Relaxed structures: La3AuN3

A uniaxial stress strained La3AuN3 along [100]. Positive strain is tensile. Indices refer to the conventional cell of the ordered crystal (P4/mmm). The atoms and the rest of the lattice relaxed, so that the only stress is the imposed one.

La3AuN3 (P4/mmm), relaxed in SOGGA (VASP):
{"group": "P4/mmm", "cell": {"a": 3.716, "c": 8.981}, "sites": [["Au", "1b", 0, 0, 0.5], ["La", "1a", 0, 0, 0], ["La", "2h", 0.5, 0.5, 0.2808], ["N", "1c", 0.5, 0.5, 0], ["N", "2g", 0, 0, 0.2703]]}

La3AuN3 (P4/mmm), relaxed in r2SCAN+SOC (our DFT code):
{"group": "P4/mmm", "cell": {"a": 3.766, "c": 9.096}, "sites": [["Au", "1b", 0, 0, 0.5], ["La", "1a", 0, 0, 0], ["La", "2h", 0.5, 0.5, 0.2811], ["N", "1c", 0.5, 0.5, 0], ["N", "2g", 0, 0, 0.2705]]}

La3AuN3 (P4/mmm), relaxed in HSE03+SOC (our DFT code):
{"group": "P4/mmm", "cell": {"a": 3.753, "c": 9.09}, "sites": [["Au", "1b", 0, 0, 0.5], ["La", "1a", 0, 0, 0], ["La", "2h", 0.5, 0.5, 0.2801], ["N", "1c", 0.5, 0.5, 0], ["N", "2g", 0, 0, 0.2707]]}

La3AuN3 (P4/mmm), +0.75% uniaxial strain along [100], relaxed in r2SCAN (our DFT code):
{"group": "Pmmm", "cell": {"a": 3.757, "b": 3.796, "c": 9.096}, "sites": [["Au", "1c", 0, 0, 0.5], ["La", "1a", 0, 0, 0], ["La", "2t", 0.5, 0.5, 0.2801], ["N", "1f", 0.5, 0.5, 0], ["N", "2q", 0, 0, 0.2701]]}

La3AuN3 (P4/mmm), +0.75% uniaxial strain along [100], relaxed in PBEsol (our DFT code):
{"group": "Pmmm", "cell": {"a": 3.719, "b": 3.758, "c": 9.003}, "sites": [["Au", "1c", 0, 0, 0.5], ["La", "1a", 0, 0, 0], ["La", "2t", 0.5, 0.5, 0.2802], ["N", "1f", 0.5, 0.5, 0], ["N", "2q", 0, 0, 0.2702]]}

La3AuN3 (P4/mmm), +0.75% uniaxial strain along [100], relaxed in SOGGA (VASP):
{"group": "Pmmm", "cell": {"a": 3.704, "b": 3.744, "c": 8.972}, "sites": [["Au", "1c", 0, 0, 0.5], ["La", "1a", 0, 0, 0], ["La", "2t", 0.5, 0.5, 0.2806], ["N", "1f", 0.5, 0.5, 0], ["N", "2q", 0, 0, 0.2702]]}

La3AuN3 (P4/mmm), +0.75% uniaxial strain along [100], relaxed in r2SCAN+SOC (our DFT code):
{"group": "Pmmm", "cell": {"a": 3.756, "b": 3.794, "c": 9.085}, "sites": [["Au", "1c", 0, 0, 0.5], ["La", "1a", 0, 0, 0], ["La", "2t", 0.5, 0.5, 0.2809], ["N", "1f", 0.5, 0.5, 0], ["N", "2q", 0, 0, 0.2704]]}

La3AuN3 (P4/mmm), +0.75% uniaxial strain along [100], relaxed in HSE06 (our DFT code):
{"group": "Pmmm", "cell": {"a": 3.742, "b": 3.779, "c": 9.088}, "sites": [["Au", "1c", 0, 0, 0.5], ["La", "1a", 0, 0, 0], ["La", "2t", 0.5, 0.5, 0.2795], ["N", "1f", 0.5, 0.5, 0], ["N", "2q", 0, 0, 0.2703]]}

La3AuN3 (P4/mmm), +0.75% uniaxial strain along [100], relaxed in HSE03+SOC (our DFT code):
{"group": "Pmmm", "cell": {"a": 3.744, "b": 3.781, "c": 9.078}, "sites": [["Au", "1c", 0, 0, 0.5], ["La", "1a", 0, 0, 0], ["La", "2t", 0.5, 0.5, 0.2799], ["N", "1f", 0.5, 0.5, 0], ["N", "2q", 0, 0, 0.2706]]}

La3AuN3 (P4/mmm), +1.5% uniaxial strain along [100], relaxed in r2SCAN (our DFT code):
{"group": "Pmmm", "cell": {"a": 3.748, "b": 3.824, "c": 9.084}, "sites": [["Au", "1c", 0, 0, 0.5], ["La", "1a", 0, 0, 0], ["La", "2t", 0.5, 0.5, 0.2799], ["N", "1f", 0.5, 0.5, 0], ["N", "2q", 0, 0, 0.27]]}

La3AuN3 (P4/mmm), +1.5% uniaxial strain along [100], relaxed in PBEsol (our DFT code):
{"group": "Pmmm", "cell": {"a": 3.708, "b": 3.786, "c": 8.994}, "sites": [["Au", "1c", 0, 0, 0.5], ["La", "1a", 0, 0, 0], ["La", "2t", 0.5, 0.5, 0.2801], ["N", "1f", 0.5, 0.5, 0], ["N", "2q", 0, 0, 0.2701]]}

La3AuN3 (P4/mmm), +1.5% uniaxial strain along [100], relaxed in SOGGA (VASP):
{"group": "Pmmm", "cell": {"a": 3.693, "b": 3.771, "c": 8.963}, "sites": [["Au", "1c", 0, 0, 0.5], ["La", "1a", 0, 0, 0], ["La", "2t", 0.5, 0.5, 0.2805], ["N", "1f", 0.5, 0.5, 0], ["N", "2q", 0, 0, 0.2701]]}

La3AuN3 (P4/mmm), +1.5% uniaxial strain along [100], relaxed in r2SCAN+SOC (our DFT code):
{"group": "Pmmm", "cell": {"a": 3.747, "b": 3.823, "c": 9.073}, "sites": [["Au", "1c", 0, 0, 0.5], ["La", "1a", 0, 0, 0], ["La", "2t", 0.5, 0.5, 0.2806], ["N", "1f", 0.5, 0.5, 0], ["N", "2q", 0, 0, 0.2702]]}

La3AuN3 (P4/mmm), +1.5% uniaxial strain along [100], relaxed in HSE06 (our DFT code):
{"group": "Pmmm", "cell": {"a": 3.733, "b": 3.807, "c": 9.076}, "sites": [["Au", "1c", 0, 0, 0.5], ["La", "1a", 0, 0, 0], ["La", "2t", 0.5, 0.5, 0.2792], ["N", "1f", 0.5, 0.5, 0], ["N", "2q", 0, 0, 0.2702]]}

La3AuN3 (P4/mmm), +1.5% uniaxial strain along [100], relaxed in HSE03+SOC (our DFT code):
{"group": "Pmmm", "cell": {"a": 3.735, "b": 3.809, "c": 9.066}, "sites": [["Au", "1c", 0, 0, 0.5], ["La", "1a", 0, 0, 0], ["La", "2t", 0.5, 0.5, 0.2797], ["N", "1f", 0.5, 0.5, 0], ["N", "2q", 0, 0, 0.2704]]}

La3AuN3 (P4/mmm), +2.25% uniaxial strain along [100], relaxed in r2SCAN (our DFT code):
{"group": "Pmmm", "cell": {"a": 3.739, "b": 3.852, "c": 9.072}, "sites": [["Au", "1c", 0, 0, 0.5], ["La", "1a", 0, 0, 0], ["La", "2t", 0.5, 0.5, 0.2797], ["N", "1f", 0.5, 0.5, 0], ["N", "2q", 0, 0, 0.2698]]}

La3AuN3 (P4/mmm), +2.25% uniaxial strain along [100], relaxed in PBEsol (our DFT code):
{"group": "Pmmm", "cell": {"a": 3.698, "b": 3.814, "c": 8.983}, "sites": [["Au", "1c", 0, 0, 0.5], ["La", "1a", 0, 0, 0], ["La", "2t", 0.5, 0.5, 0.2799], ["N", "1f", 0.5, 0.5, 0], ["N", "2q", 0, 0, 0.27]]}

La3AuN3 (P4/mmm), +2.25% uniaxial strain along [100], relaxed in SOGGA (VASP):
{"group": "Pmmm", "cell": {"a": 3.682, "b": 3.799, "c": 8.954}, "sites": [["Au", "1c", 0, 0, 0.5], ["La", "1a", 0, 0, 0], ["La", "2t", 0.5, 0.5, 0.2803], ["N", "1f", 0.5, 0.5, 0], ["N", "2q", 0, 0, 0.27]]}

La3AuN3 (P4/mmm), +2.25% uniaxial strain along [100], relaxed in r2SCAN+SOC (our DFT code):
{"group": "Pmmm", "cell": {"a": 3.738, "b": 3.851, "c": 9.06}, "sites": [["Au", "1c", 0, 0, 0.5], ["La", "1a", 0, 0, 0], ["La", "2t", 0.5, 0.5, 0.2804], ["N", "1f", 0.5, 0.5, 0], ["N", "2q", 0, 0, 0.2701]]}

La3AuN3 (P4/mmm), +2.25% uniaxial strain along [100], relaxed in HSE06 (our DFT code):
{"group": "Pmmm", "cell": {"a": 3.725, "b": 3.835, "c": 9.064}, "sites": [["Au", "1c", 0, 0, 0.5], ["La", "1a", 0, 0, 0], ["La", "2t", 0.5, 0.5, 0.279], ["N", "1f", 0.5, 0.5, 0], ["N", "2q", 0, 0, 0.27]]}

La3AuN3 (P4/mmm), +2.25% uniaxial strain along [100], relaxed in HSE03+SOC (our DFT code):
{"group": "Pmmm", "cell": {"a": 3.727, "b": 3.838, "c": 9.054}, "sites": [["Au", "1c", 0, 0, 0.5], ["La", "1a", 0, 0, 0], ["La", "2t", 0.5, 0.5, 0.2794], ["N", "1f", 0.5, 0.5, 0], ["N", "2q", 0, 0, 0.2703]]}

La3AuN3 (P4/mmm), +2.25% uniaxial strain along [100], other dimensions held, relaxed in r2SCAN (our DFT code):
{"group": "Pmmm", "cell": {"a": 3.767, "b": 3.852, "c": 9.108}, "sites": [["Au", "1c", 0, 0, 0.5], ["La", "1a", 0, 0, 0], ["La", "2t", 0.5, 0.5, 0.2792], ["N", "1f", 0.5, 0.5, 0], ["N", "2q", 0, 0, 0.27]]}

La3AuN3 (P4/mmm), +2.25% uniaxial strain along [100], other dimensions held, relaxed in PBEsol (our DFT code):
{"group": "Pmmm", "cell": {"a": 3.73, "b": 3.814, "c": 9.013}, "sites": [["Au", "1c", 0, 0, 0.5], ["La", "1a", 0, 0, 0], ["La", "2t", 0.5, 0.5, 0.2795], ["N", "1f", 0.5, 0.5, 0], ["N", "2q", 0, 0, 0.2701]]}

La3AuN3 (P4/mmm), +2.25% uniaxial strain along [100], other dimensions held, relaxed in SOGGA (VASP):
{"group": "Pmmm", "cell": {"a": 3.716, "b": 3.799, "c": 8.981}, "sites": [["Au", "1c", 0, 0, 0.5], ["La", "1a", 0, 0, 0], ["La", "2t", 0.5, 0.5, 0.2799], ["N", "1f", 0.5, 0.5, 0], ["N", "2q", 0, 0, 0.2702]]}

La3AuN3 (P4/mmm), +2.25% uniaxial strain along [100], other dimensions held, relaxed in r2SCAN+SOC (our DFT code):
{"group": "Pmmm", "cell": {"a": 3.766, "b": 3.851, "c": 9.096}, "sites": [["Au", "1c", 0, 0, 0.5], ["La", "1a", 0, 0, 0], ["La", "2t", 0.5, 0.5, 0.28], ["N", "1f", 0.5, 0.5, 0], ["N", "2q", 0, 0, 0.2703]]}

La3AuN3 (P4/mmm), +2.25% uniaxial strain along [100], other dimensions held, relaxed in HSE06 (our DFT code):
{"group": "Pmmm", "cell": {"a": 3.751, "b": 3.835, "c": 9.099}, "sites": [["Au", "1c", 0, 0, 0.5], ["La", "1a", 0, 0, 0], ["La", "2t", 0.5, 0.5, 0.2787], ["N", "1f", 0.5, 0.5, 0], ["N", "2q", 0, 0, 0.2702]]}

La3AuN3 (P4/mmm), +2.25% uniaxial strain along [100], other dimensions held, relaxed in HSE03+SOC (our DFT code):
{"group": "Pmmm", "cell": {"a": 3.753, "b": 3.838, "c": 9.089}, "sites": [["Au", "1c", 0, 0, 0.5], ["La", "1a", 0, 0, 0], ["La", "2t", 0.5, 0.5, 0.2791], ["N", "1f", 0.5, 0.5, 0], ["N", "2q", 0, 0, 0.2705]]}
